Relaxed structures: HfTiS4

Hydrostatic pressure was applied to HfTiS4. The atoms and the lattice relaxed at each pressure.

HfTiS4 (P2/m), at 1 GPa, relaxed in PBE+D3(BJ) (VASP):
{"group": "P2/m", "cell": {"a": 5.55, "b": 3.476, "c": 6.011, "beta": 90.05}, "sites": [["Hf", "1f", 0, 0.5, 0.5], ["S", "2m", 0.2632, 0, 0.3227], ["S", "2n", 0.2559, 0.5, 0.8444], ["Ti", "1a", 0, 0, 0]]}

HfTiS4 (P2/m), at 2 GPa, relaxed in PBE+D3(BJ) (VASP):
{"group": "P2/m", "cell": {"a": 5.477, "b": 3.461, "c": 5.986, "beta": 90.09}, "sites": [["Hf", "1f", 0, 0.5, 0.5], ["S", "2m", 0.2673, 0, 0.3226], ["S", "2n", 0.2597, 0.5, 0.8445], ["Ti", "1a", 0, 0, 0]]}

HfTiS4 (P2/m), at 4 GPa, relaxed in PBE+D3(BJ) (VASP):
{"group": "P2/m", "cell": {"a": 5.383, "b": 3.434, "c": 5.939, "beta": 90.09}, "sites": [["Hf", "1f", 0, 0.5, 0.5], ["S", "2m", 0.2728, 0, 0.3225], ["S", "2n", 0.2649, 0.5, 0.8447], ["Ti", "1a", 0, 0, 0]]}
